Computed properties of NiPtBr6 (C2/m)

NiPtBr6 was modelled from CuPtBr6 (C2/m) by replacing Cu by Ni.

Method
We optimised the atoms and lattice with plane-wave rVV10 in our DFT code, keeping the symmetry. We then ran the hybrid HSE06 (our DFT code) and r2SCAN-L (VASP) on the result.

Computing times, on virtual CPUs of a shared AMD EPYC server
Method | k-points | One run
rVV10 (our DFT code) | 7×7×6 | 73 s on 2 CPUs
r2SCAN+rVV10 (our DFT code) | 7×7×6 | 53 s on 2 CPUs
r2SCAN-L (VASP) | 7×7×6 | not given
HSE12s (our DFT code) | 4×4×3 | 62 s on 2 CPUs
HSE06 (our DFT code) | 7×7×6 | 50 s on 16 CPUs
PBEsol+DMFT (w2dynamics) | 6×6×6 | not given
One run is the wall time to compute the 8-atom cell from scratch, at fixed geometry with those k-points, plus any analysis of its bands, orbitals and charges, which differs between methods. DMFT's k-points and times are for primitive cells, which can have fewer atoms, and one run covers its bands and all the iterations of its loop.

Spin-orbit coupling is left out of the properties listed below, though the crystal holds Pt. The formation energy's elemental references include the Br2 molecule. r2SCAN-L is an orbital-free form of r2SCAN, which takes the density's Laplacian in place of the kinetic energy density. r2SCAN-L typically makes a semiconductor's gap 0.8 eV too narrow. Bulk NiPtBr6 was computed with parallel spins. At its relaxed geometry under rVV10, the lower of two antiparallel starts ends within 15 meV per magnetic atom, so the true order is left open. The geometry comes from the rVV10 functional, which tends to make lattice constants too large, by up to about 3%.

Structure
data_NiPtBr6
_symmetry_space_group_name_H-M 'C2/m'
_symmetry_Int_Tables_number 12
_cell_length_a 6.363
_cell_length_b 11.01
_cell_length_c 6.358
_cell_angle_alpha 90
_cell_angle_beta 93.31
_cell_angle_gamma 90
loop_
_atom_site_label
_atom_site_fract_x
_atom_site_fract_y
_atom_site_fract_z
Ni1 0 0 0
Br1 0.6843 0 0.2377
Br2 0.156 0.1573 0.2633
Pt1 0 0 0.5

Properties
Property | Method and value
Band gap (eV) | rVV10 gives 0.55, HSE06 gives 1.94, r2SCAN-L gives 0.80
Formation energy (eV/atom) | rVV10 gives −0.579
Spin moment per atom (μB) | rVV10 gives 0.25, HSE06 gives 0.25, r2SCAN-L gives 0.25
Volume per atom (Å³) | rVV10 gives 27.79
Bulk modulus (GPa) | rVV10 gives 18
Harmonic-mean electron mass (m_e) | HSE06 gives 0.880

In rVV10 the valence edge is mainly Br p and Ni d; the conduction edge is mainly Br p, Ni d and Pt d. Local-orbital LDA in the program SIESTA disagrees on the volume per atom, giving 23.59 Å³. Dynamical mean-field theory (PBEsol+DMFT in w2dynamics; U = 8.9 eV and J = 0.93 eV on Ni d; a static U of 3 eV on Br p) describes the paramagnet at 600 K. Such results depend on U and J, and a gap is typically 0.6 eV off. The paramagnet is an insulator, whose states are 35% Ni d just below the gap and 0% just above. It has a gap of about 1.2 eV and unscreened d moments of up to 1.9 μB.

Stability
At 0 K, rVV10 finds no imaginary vibration at the zone centre. r2SCAN+rVV10 in our DFT code relaxes the crystal into a higher symmetry, or very nearly so.